Relaxed structures: NiSi2

A uniaxial stress strained NiSi2 along [001]. Positive strain is tensile. The atoms and the rest of the lattice relaxed, so that the only stress is the imposed one.

NiSi2 (Fm-3m), -0.8% uniaxial strain along [001], relaxed in LDA (VASP):
{"group": "I4/mmm", "cell": {"a": 3.804, "c": 5.319}, "sites": [["Ni", "2a", 0, 0, 0], ["Si", "4d", 0, 0.5, 0.25]]}

NiSi2 (Fm-3m), -1.6% uniaxial strain along [001], relaxed in LDA (VASP):
{"group": "I4/mmm", "cell": {"a": 3.817, "c": 5.276}, "sites": [["Ni", "2a", 0, 0, 0], ["Si", "4d", 0, 0.5, 0.25]]}

NiSi2 (Fm-3m), -2.4% uniaxial strain along [001], relaxed in LDA (VASP):
{"group": "I4/mmm", "cell": {"a": 3.829, "c": 5.234}, "sites": [["Ni", "2a", 0, 0, 0], ["Si", "4d", 0, 0.5, 0.25]]}

NiSi2 (Fm-3m), -2.4% uniaxial strain along [001], other dimensions held, relaxed in LDA (VASP):
{"group": "I4/mmm", "cell": {"a": 3.792, "c": 5.234}, "sites": [["Ni", "2a", 0, 0, 0], ["Si", "4d", 0, 0.5, 0.25]]}
